Relaxed structures: NiMnSb

Films of NiMnSb with (110) faces were cut to different thicknesses. Each has the bulk's composition, and bare surfaces. The in-plane lattice was held at the bulk's, and all atoms relaxed.

The (110) surface of NiMnSb (F-43m), 8.4 Å film, spin-polarized, relaxed in PBE (VASP):
12
Lattice="5.9097 0 0 0 4.1788 0 0 0 19.2682" pbc="T T F"
Sb 4.478 0 6.386
Mn 1.544 0 6.616
Ni 2.981 2.089 6.642
Ni 5.866 0 8.592
Sb 1.414 2.089 8.613
Mn 4.401 2.089 8.575
Mn 1.446 0 10.693
Sb 4.369 0 10.656
Ni 2.911 2.089 10.677
Ni 0.026 0 12.626
Mn 4.499 2.089 12.653
Sb 1.523 2.089 12.882
